Relaxed structures: TaPd2

In TaPd2, one Pd atom in 18 was replaced by Ni, Ag or Pt. All runs used one cell of 27 atoms, in which the atoms and the lattice relaxed.

TaPd2 (Immm), relaxed in HISS:
{"group": "Immm", "cell": {"a": 2.973, "b": 3.706, "c": 8.418}, "sites": [["Pd", "4i", 0, 0, 0.3359], ["Ta", "2a", 0, 0, 0]]}

Ni substituting for Pd in TaPd2 (Immm), 1 in 18, relaxed in r2SCAN:
{"group": "Imm2", "cell": {"a": 8.62, "b": 11.465, "c": 8.416}, "sites": [["Ni", "2b", 0, 0.5, 0.6711], ["Pd", "2b", 0, 0.5, 0.9951], ["Pd", "4c", 0.1659, 0, 0.4982], ["Pd", "4c", 0.1677, 0, 0.1674], ["Pd", "4d", 0, 0.1662, 0.6679], ["Pd", "4d", 0, 0.1677, 0.9981], ["Pd", "8e", 0.1639, 0.3357, 0.501], ["Pd", "8e", 0.1669, 0.3336, 0.1686], ["Ta", "2b", 0, 0.5, 0.3367], ["Ta", "4c", 0.1662, 0, 0.8335], ["Ta", "4d", 0, 0.1674, 0.3335], ["Ta", "8e", 0.1648, 0.3359, 0.8305]]}

Ni substituting for Pd in TaPd2 (Immm), 1 in 18, relaxed in PBEsol:
{"group": "Imm2", "cell": {"a": 8.525, "b": 11.486, "c": 8.348}, "sites": [["Ni", "2b", 0, 0.5, 0.6702], ["Pd", "2b", 0, 0.5, 0.9952], ["Pd", "4c", 0.166, 0, 0.4985], ["Pd", "4c", 0.1679, 0, 0.1674], ["Pd", "4d", 0, 0.1664, 0.6677], ["Pd", "4d", 0, 0.1675, 0.9984], ["Pd", "8e", 0.1642, 0.3355, 0.501], ["Pd", "8e", 0.1668, 0.3336, 0.1682], ["Ta", "2b", 0, 0.5, 0.3365], ["Ta", "4c", 0.1663, 0, 0.8334], ["Ta", "4d", 0, 0.1673, 0.3335], ["Ta", "8e", 0.1651, 0.3356, 0.8308]]}

Ag substituting for Pd in TaPd2 (Immm), 1 in 18, relaxed in r2SCAN:
{"group": "Imm2", "cell": {"a": 8.605, "b": 11.599, "c": 8.44}, "sites": [["Ag", "2b", 0, 0.5, 0.6634], ["Pd", "2b", 0, 0.5, 0.9942], ["Pd", "4c", 0.1666, 0, 0.1707], ["Pd", "4c", 0.1671, 0, 0.4997], ["Pd", "4d", 0, 0.1654, 0.9995], ["Pd", "4d", 0, 0.1667, 0.6683], ["Pd", "8e", 0.1664, 0.3326, 0.167], ["Pd", "8e", 0.1666, 0.3348, 0.4986], ["Ta", "2b", 0, 0.5, 0.324], ["Ta", "4c", 0.1666, 0, 0.8331], ["Ta", "4d", 0, 0.1661, 0.3352], ["Ta", "8e", 0.1689, 0.3301, 0.8357]]}

Ag substituting for Pd in TaPd2 (Immm), 1 in 18, relaxed in PBEsol:
{"group": "Imm2", "cell": {"a": 8.522, "b": 11.598, "c": 8.374}, "sites": [["Ag", "2b", 0, 0.5, 0.6637], ["Pd", "2b", 0, 0.5, 0.9947], ["Pd", "4c", 0.1663, 0, 0.1702], ["Pd", "4c", 0.1671, 0, 0.4996], ["Pd", "4d", 0, 0.1655, 0.9996], ["Pd", "4d", 0, 0.1666, 0.6681], ["Pd", "8e", 0.1665, 0.3327, 0.167], ["Pd", "8e", 0.1667, 0.3346, 0.4988], ["Ta", "2b", 0, 0.5, 0.3247], ["Ta", "4c", 0.1666, 0, 0.8333], ["Ta", "4d", 0, 0.1662, 0.3349], ["Ta", "8e", 0.1687, 0.3303, 0.8355]]}

Ag substituting for Pd in TaPd2 (Immm), 1 in 18, relaxed in HISS:
{"group": "Imm2", "cell": {"a": 8.749, "b": 11.341, "c": 8.434}, "sites": [["Ag", "2b", 0, 0.5, 0.663], ["Pd", "2b", 0, 0.5, 0.9935], ["Pd", "4c", 0.1671, 0, 0.4993], ["Pd", "4c", 0.1675, 0, 0.172], ["Pd", "4d", 0, 0.1648, 0.999], ["Pd", "4d", 0, 0.1666, 0.6692], ["Pd", "8e", 0.1664, 0.3352, 0.4977], ["Pd", "8e", 0.1665, 0.3323, 0.1674], ["Ta", "2b", 0, 0.5, 0.3224], ["Ta", "4c", 0.1667, 0, 0.8331], ["Ta", "4d", 0, 0.1657, 0.3356], ["Ta", "8e", 0.169, 0.3297, 0.8361]]}

Ag substituting for Pd in TaPd2 (Immm), 1 in 18, relaxed in HSE06:
{"group": "Imm2", "cell": {"a": 8.651, "b": 11.511, "c": 8.436}, "sites": [["Ag", "2b", 0, 0.5, 0.6633], ["Pd", "2b", 0, 0.5, 0.9939], ["Pd", "4c", 0.1669, 0, 0.1714], ["Pd", "4c", 0.167, 0, 0.4996], ["Pd", "4d", 0, 0.1652, 0.9992], ["Pd", "4d", 0, 0.1668, 0.6688], ["Pd", "8e", 0.1664, 0.3323, 0.1672], ["Pd", "8e", 0.1666, 0.335, 0.4981], ["Ta", "2b", 0, 0.5, 0.3228], ["Ta", "4c", 0.1666, 0, 0.833], ["Ta", "4d", 0, 0.1659, 0.3356], ["Ta", "8e", 0.1691, 0.3298, 0.836]]}

Pt substituting for Pd in TaPd2 (Immm), 1 in 18, relaxed in r2SCAN:
{"group": "Imm2", "cell": {"a": 8.634, "b": 11.52, "c": 8.444}, "sites": [["Pd", "2b", 0, 0.5, 0.0019], ["Pd", "4c", 0.1656, 0, 0.1667], ["Pd", "4c", 0.1663, 0, 0.498], ["Pd", "4d", 0, 0.1664, 0.6679], ["Pd", "4d", 0, 0.1668, 0.998], ["Pd", "8e", 0.1669, 0.3333, 0.1687], ["Pd", "8e", 0.167, 0.3322, 0.4979], ["Pt", "2b", 0, 0.5, 0.671], ["Ta", "2b", 0, 0.5, 0.3366], ["Ta", "4c", 0.1665, 0, 0.8327], ["Ta", "4d", 0, 0.1668, 0.3323], ["Ta", "8e", 0.166, 0.3342, 0.8331]]}

Pt substituting for Pd in TaPd2 (Immm), 1 in 18, relaxed in PBEsol:
{"group": "Imm2", "cell": {"a": 8.541, "b": 11.535, "c": 8.378}, "sites": [["Pd", "2b", 0, 0.5, 0.0018], ["Pd", "4c", 0.1659, 0, 0.1668], ["Pd", "4c", 0.1663, 0, 0.4984], ["Pd", "4d", 0, 0.1665, 0.6677], ["Pd", "4d", 0, 0.1667, 0.9983], ["Pd", "8e", 0.1668, 0.3333, 0.1684], ["Pd", "8e", 0.1669, 0.3324, 0.4982], ["Pt", "2b", 0, 0.5, 0.6704], ["Ta", "2b", 0, 0.5, 0.3358], ["Ta", "4c", 0.1666, 0, 0.8327], ["Ta", "4d", 0, 0.1667, 0.3325], ["Ta", "8e", 0.1661, 0.334, 0.8333]]}

Pt substituting for Pd in TaPd2 (Immm), 1 in 18, relaxed in HSE06:
{"group": "Imm2", "cell": {"a": 8.873, "b": 11.219, "c": 8.434}, "sites": [["Pd", "2b", 0, 0.5, 0.001], ["Pd", "4c", 0.1657, 0, 0.1675], ["Pd", "4c", 0.1669, 0, 0.4969], ["Pd", "4d", 0, 0.1656, 0.6687], ["Pd", "4d", 0, 0.1666, 0.9971], ["Pd", "8e", 0.1666, 0.332, 0.4972], ["Pd", "8e", 0.1668, 0.3331, 0.1697], ["Pt", "2b", 0, 0.5, 0.6724], ["Ta", "2b", 0, 0.5, 0.3364], ["Ta", "4c", 0.1671, 0, 0.8329], ["Ta", "4d", 0, 0.1666, 0.3322], ["Ta", "8e", 0.1658, 0.3341, 0.833]]}
